Relaxed structures: LuS

In LuS, a fraction x of the S atoms was replaced by Se. Every composition used one cell of 8 atoms with 4 of these sites, and the atoms and the lattice relaxed.

Lu2SeS (P4/mmm), relaxed in PBE:
{"group": "P4/mmm", "cell": {"a": 3.901, "c": 5.516}, "sites": [["Lu", "1a", 0, 0, 0], ["Lu", "1d", 0.5, 0.5, 0.5], ["S", "1c", 0.5, 0.5, 0], ["Se", "1b", 0, 0, 0.5]]}

LuSe (Fm-3m), relaxed in PBE:
{"group": "Fm-3m", "cell": {"a": 5.638}, "sites": [["Lu", "4a", 0, 0, 0], ["Se", "4b", 0, 0, 0.5]]}
